Relaxed structures: WMoSSe3

In a sheet of WMoSSe3, one W atom in 6 was replaced by Nb or In. All runs used one cell of 36 atoms, in which the atoms and the in-plane lattice relaxed.

A sheet of WMoSSe3, relaxed in r2SCAN (our DFT code):
36
Lattice="0 -11.367 0 9.8546 5.6835 0 0 0 16.4302" pbc="T T F"
Se 1.642 -6.626 6.531
Se 4.927 -6.626 6.531
Se 8.212 -6.626 6.531
Se 1.642 -0.943 6.531
Se 4.927 -0.943 6.531
Se 8.212 -0.943 6.531
Se 0 -9.467 6.573
Se 3.285 -9.467 6.573
Se 0 -3.784 6.573
Se 3.285 -3.784 6.573
Se 6.57 -3.784 6.573
Se 6.57 1.9 6.573
Mo 0 -7.548 8.223
Mo 3.285 -7.548 8.223
Mo 6.57 -7.548 8.223
W 1.642 -4.757 8.231
W 4.927 -4.757 8.231
W 8.212 -4.757 8.231
Mo 0 -1.864 8.223
Mo 3.285 -1.864 8.223
Mo 6.57 -1.864 8.223
W 1.642 0.927 8.231
W 4.927 0.927 8.231
W 8.212 0.927 8.231
S 1.642 -6.622 9.733
S 4.927 -6.622 9.733
S 8.212 -6.622 9.733
S 1.642 -0.939 9.733
S 4.927 -0.939 9.733
S 8.212 -0.939 9.733
Se 0 -9.466 9.899
Se 3.285 -9.466 9.899
Se 0 -3.782 9.899
Se 3.285 -3.782 9.899
Se 6.57 -3.782 9.899
Se 6.57 1.901 9.899

A sheet of WMoSSe3, relaxed in r2SCAN+rVV10 (our DFT code):
36
Lattice="0 -11.3168 0 9.8112 5.6584 0 0 0 16.4302" pbc="T T F"
Se 1.635 -6.598 6.529
Se 4.906 -6.598 6.529
Se 8.176 -6.598 6.529
Se 1.635 -0.939 6.529
Se 4.906 -0.939 6.529
Se 8.176 -0.939 6.529
Se 0 -9.425 6.569
Se 3.27 -9.425 6.569
Se 0 -3.766 6.569
Se 3.27 -3.766 6.569
Se 6.541 -3.766 6.569
Se 6.541 1.892 6.569
Mo 0 -7.515 8.223
Mo 3.27 -7.515 8.223
Mo 6.541 -7.515 8.223
W 1.635 -4.735 8.231
W 4.906 -4.735 8.231
W 8.176 -4.735 8.231
Mo 0 -1.857 8.223
Mo 3.27 -1.857 8.223
Mo 6.541 -1.857 8.223
W 1.635 0.924 8.231
W 4.906 0.924 8.231
W 8.176 0.924 8.231
S 1.635 -6.593 9.737
S 4.906 -6.593 9.737
S 8.176 -6.593 9.737
S 1.635 -0.935 9.737
S 4.906 -0.935 9.737
S 8.176 -0.935 9.737
Se 0 -9.424 9.902
Se 3.27 -9.424 9.902
Se 0 -3.765 9.902
Se 3.27 -3.765 9.902
Se 6.541 -3.765 9.902
Se 6.541 1.893 9.902

A sheet of WMoSSe3, relaxed in N12-SX (VASP):
36
Lattice="0 -11.2163 0 9.7254 5.6081 0 0 0 16.4302" pbc="T T F"
Se 1.621 -6.544 6.522
Se 4.863 -6.544 6.522
Se 1.621 -0.936 6.522
Se 4.863 -0.936 6.522
Se 8.104 -0.936 6.522
Se 8.104 4.672 6.522
Se 0 -9.336 6.552
Se 3.242 -9.336 6.552
Se 0 -3.728 6.552
Se 3.242 -3.728 6.552
Se 6.484 -3.728 6.552
Se 6.484 1.88 6.552
Mo 0 -7.452 8.225
Mo 3.242 -7.452 8.225
Mo 6.484 -7.452 8.225
W 1.621 -4.689 8.231
W 4.863 -4.689 8.231
W 8.104 -4.689 8.231
Mo 0 -1.844 8.225
Mo 3.242 -1.844 8.225
Mo 6.484 -1.844 8.225
W 1.621 0.919 8.231
W 4.863 0.919 8.231
W 8.104 0.919 8.231
S 1.621 -6.541 9.741
S 4.863 -6.541 9.741
S 8.104 -6.541 9.741
S 1.621 -0.932 9.741
S 4.863 -0.932 9.741
S 8.104 -0.932 9.741
Se 0 -9.335 9.919
Se 3.242 -9.335 9.919
Se 0 -3.727 9.919
Se 3.242 -3.727 9.919
Se 6.484 -3.727 9.919
Se 6.484 1.881 9.919

Nb substituting for W in a sheet of WMoSSe3, 1 in 6, relaxed in r2SCAN (our DFT code):
36
Lattice="0 -11.4026 0 9.8843 5.7013 0 0 0 16.4302" pbc="T T F"
Se 1.647 -6.657 6.534
Se 4.953 -6.641 6.527
Se 8.245 -6.642 6.533
Se 1.647 -0.98 6.512
Se 4.934 -0.941 6.533
Se 8.226 -0.939 6.527
Se 3.327 -9.478 6.561
Se 0.001 -3.806 6.575
Se 3.294 -3.806 6.575
Se 6.581 -3.791 6.577
Se 9.852 -3.777 6.561
Se 6.598 1.91 6.577
Mo 3.315 -7.556 8.221
Mo 6.598 -7.563 8.22
W 1.647 -4.786 8.23
W 4.941 -4.776 8.231
W 8.224 -4.769 8.233
Mo 3.297 -1.884 8.221
Mo 6.581 -1.862 8.22
Mo 9.864 -1.854 8.221
Nb 1.647 0.923 8.237
W 4.955 0.932 8.233
W 8.238 0.926 8.231
Mo 9.882 3.817 8.221
S 1.647 -6.653 9.728
S 4.954 -6.637 9.736
S 8.243 -6.64 9.732
S 4.936 -0.939 9.732
S 8.225 -0.936 9.736
S 1.647 -0.989 9.756
Se 3.331 -9.47 9.916
Se 0.001 -3.805 9.896
Se 3.294 -3.805 9.896
Se 6.579 -3.788 9.895
Se 9.848 -3.769 9.916
Se 6.6 1.913 9.895

Nb substituting for W in a sheet of WMoSSe3, 1 in 6, relaxed in PBEsol (our DFT code):
36
Lattice="0 -11.2379 0 9.7442 5.6189 0 0 0 16.4302" pbc="T T F"
Se 3.277 -9.341 6.547
Se 1.624 -6.564 6.528
Se 4.882 -6.549 6.522
Se 8.129 -6.549 6.528
Se 9.715 -3.722 6.547
Se 1.624 -0.965 6.508
Se 4.863 -0.93 6.528
Se 8.11 -0.93 6.522
Se 0.001 -3.747 6.561
Se 3.247 -3.747 6.561
Se 6.488 -3.733 6.563
Se 6.504 1.886 6.563
Mo 3.265 -7.453 8.222
Mo 6.504 -7.457 8.222
W 1.624 -4.711 8.23
W 4.872 -4.703 8.23
W 8.108 -4.696 8.232
Mo 0 -1.86 8.223
Mo 3.248 -1.86 8.223
Mo 6.488 -1.839 8.222
Mo 9.727 -1.834 8.222
Nb 1.624 0.918 8.235
W 4.884 0.923 8.232
W 8.121 0.916 8.23
S 1.624 -6.561 9.736
S 4.883 -6.547 9.744
S 8.127 -6.548 9.739
S 4.865 -0.929 9.739
S 8.11 -0.928 9.744
S 1.624 -0.974 9.761
Se 3.28 -9.332 9.926
Se 0.001 -3.746 9.908
Se 3.247 -3.746 9.908
Se 6.487 -3.73 9.907
Se 9.712 -3.713 9.926
Se 6.505 1.889 9.907

Nb substituting for W in a sheet of WMoSSe3, 1 in 6, relaxed in r2SCAN+rVV10 (our DFT code):
36
Lattice="0 -11.3526 0 9.8418 5.6763 0 0 0 16.4302" pbc="T T F"
Se 1.64 -6.628 6.532
Se 4.932 -6.612 6.525
Se 8.209 -6.613 6.531
Se 1.64 -0.976 6.51
Se 4.913 -0.937 6.531
Se 8.19 -0.936 6.525
Se 3.313 -9.437 6.557
Se 0.001 -3.789 6.571
Se 3.28 -3.789 6.571
Se 6.553 -3.774 6.573
Se 9.81 -3.761 6.557
Se 6.57 1.902 6.573
Mo 3.3 -7.524 8.221
Mo 6.569 -7.531 8.22
W 1.64 -4.763 8.23
W 4.92 -4.754 8.23
W 8.188 -4.747 8.232
Mo 3.283 -1.877 8.222
Mo 6.553 -1.854 8.22
Mo 9.822 -1.847 8.221
Nb 1.64 0.921 8.236
W 4.934 0.929 8.232
W 8.202 0.922 8.23
Mo 9.839 3.8 8.222
S 1.64 -6.624 9.732
S 4.933 -6.609 9.74
S 8.208 -6.611 9.736
S 4.915 -0.935 9.736
S 8.19 -0.932 9.74
S 1.64 -0.985 9.759
Se 3.316 -9.429 9.918
Se 0.001 -3.788 9.899
Se 3.28 -3.788 9.899
Se 6.551 -3.771 9.898
Se 9.806 -3.752 9.918
Se 6.572 1.905 9.898

Nb substituting for W in a sheet of WMoSSe3, 1 in 6, relaxed in HSE06 (VASP):
36
Lattice="0 -11.2766 0 9.7755 5.6383 0 0 0 16.4302" pbc="T T F"
Se 1.629 -6.585 6.539
Se 4.898 -6.57 6.532
Se 8.153 -6.572 6.538
Se 1.629 -0.968 6.518
Se 4.881 -0.933 6.538
Se 8.136 -0.932 6.532
Se 3.288 -9.373 6.56
Se 0 -3.76 6.574
Se 3.258 -3.76 6.574
Se 6.51 -3.747 6.575
Se 9.746 -3.735 6.56
Se 6.524 1.891 6.575
Mo 3.276 -7.474 8.221
Mo 6.524 -7.481 8.221
W 1.629 -4.73 8.23
W 4.887 -4.721 8.23
W 8.134 -4.717 8.232
Mo 3.263 -1.863 8.222
Mo 6.51 -1.843 8.221
Mo 9.758 -1.836 8.221
Nb 1.629 0.915 8.236
W 4.9 0.921 8.232
W 8.147 0.917 8.23
Mo 9.771 3.775 8.222
S 1.629 -6.581 9.725
S 4.898 -6.568 9.733
S 8.151 -6.57 9.729
S 4.883 -0.932 9.729
S 8.136 -0.929 9.733
S 1.629 -0.977 9.751
Se 3.291 -9.364 9.914
Se 0.001 -3.759 9.895
Se 3.258 -3.759 9.895
Se 6.508 -3.744 9.895
Se 9.743 -3.726 9.914
Se 6.526 1.894 9.895

In substituting for W in a sheet of WMoSSe3, 1 in 6, spin-polarized, relaxed in r2SCAN (our DFT code):
36
Lattice="0 -11.5499 0 10.0089 5.7749 0 0 0 16.4302" pbc="T T F"
Se 5.066 -6.703 6.514
Se 1.668 -1.117 6.526
Se 8.279 -0.928 6.514
Se 3.477 -9.541 6.582
Se 1.668 -6.786 6.56
Se 8.386 -6.699 6.563
Se 0.005 -3.915 6.553
Se 3.332 -3.915 6.553
Se 6.614 -3.808 6.554
Se 9.868 -3.766 6.582
Se 4.959 -0.924 6.563
Se 6.731 1.967 6.554
Mo 3.446 -7.593 8.227
Mo 6.711 -7.65 8.209
W 1.668 -4.874 8.216
W 5.007 -4.833 8.216
W 8.219 -4.776 8.234
Mo 3.346 -2.032 8.222
Mo 6.634 -1.875 8.209
Mo 9.9 -1.818 8.227
W 8.338 0.942 8.216
W 5.126 0.999 8.234
Mo 9.999 3.743 8.222
In 1.668 0.939 8.333
S 1.668 -6.77 9.693
S 5.078 -6.69 9.728
S 8.373 -6.698 9.69
S 4.972 -0.923 9.69
S 8.267 -0.915 9.728
S 1.668 -1.176 9.774
Se 3.519 -9.509 9.938
Se 0.003 -3.93 9.895
Se 3.334 -3.93 9.895
Se 6.599 -3.801 9.897
Se 9.826 -3.734 9.938
Se 6.746 1.974 9.897

In substituting for W in a sheet of WMoSSe3, 1 in 6, spin-polarized, relaxed in PBEsol (our DFT code) (doubtful):
36
Lattice="0 -11.3888 0 9.8536 5.6944 0 0 0 16.4302" pbc="T T F"
Se 1.642 -6.694 6.544
Se 4.991 -6.609 6.503
Se 3.288 -3.857 6.544
Se 6.524 -3.755 6.543
Se 1.642 -1.117 6.536
Se 8.147 -0.914 6.503
Se 9.85 1.837 6.544
Se 6.614 1.94 6.543
Se 3.418 -9.394 6.578
Se 8.257 -6.612 6.55
Se 9.72 -3.699 6.578
Se 4.881 -0.918 6.55
Mo 3.388 -7.472 8.223
Mo 6.602 -7.547 8.212
W 1.642 -4.805 8.213
W 4.939 -4.766 8.214
W 8.098 -4.726 8.234
Mo 3.306 -2.001 8.224
Mo 6.536 -1.853 8.212
Mo 9.751 -1.778 8.223
W 8.2 0.928 8.214
W 5.04 0.969 8.234
Mo 9.832 3.694 8.224
In 1.642 0.937 8.346
S 1.642 -6.68 9.7
S 5.001 -6.597 9.737
S 8.244 -6.614 9.707
S 4.894 -0.919 9.707
S 8.137 -0.903 9.737
S 1.642 -1.193 9.766
Se 3.474 -9.351 9.947
Se 3.289 -3.876 9.9
Se 6.506 -3.749 9.906
Se 9.665 -3.656 9.947
Se 9.849 1.818 9.9
Se 6.632 1.946 9.906

In substituting for W in a sheet of WMoSSe3, 1 in 6, spin-polarized, relaxed in r2SCAN+rVV10 (our DFT code):
36
Lattice="0 -11.4927 0 9.9613 5.7463 0 0 0 16.4302" pbc="T T F"
Se 5.04 -6.671 6.511
Se 0.004 -3.892 6.548
Se 3.316 -3.892 6.548
Se 6.584 -3.79 6.55
Se 1.66 -1.108 6.522
Se 8.242 -0.924 6.511
Se 6.697 1.957 6.55
Se 3.457 -9.496 6.578
Se 1.66 -6.751 6.557
Se 8.344 -6.668 6.56
Se 9.825 -3.749 6.578
Se 4.937 -0.921 6.56
Mo 3.427 -7.556 8.227
Mo 6.676 -7.614 8.21
W 1.66 -4.846 8.216
W 4.982 -4.807 8.216
W 8.181 -4.754 8.233
Mo 3.332 -2.021 8.222
Mo 6.605 -1.868 8.21
Mo 9.855 -1.809 8.227
W 8.299 0.939 8.216
W 5.101 0.993 8.233
Mo 9.95 3.726 8.222
In 1.66 0.935 8.331
S 1.66 -6.735 9.697
S 5.052 -6.657 9.733
S 8.333 -6.666 9.695
S 4.949 -0.92 9.695
S 8.23 -0.911 9.733
S 1.66 -1.167 9.779
Se 3.5 -9.464 9.94
Se 0.003 -3.907 9.899
Se 3.318 -3.907 9.899
Se 6.569 -3.783 9.901
Se 9.782 -3.718 9.94
Se 6.713 1.963 9.901
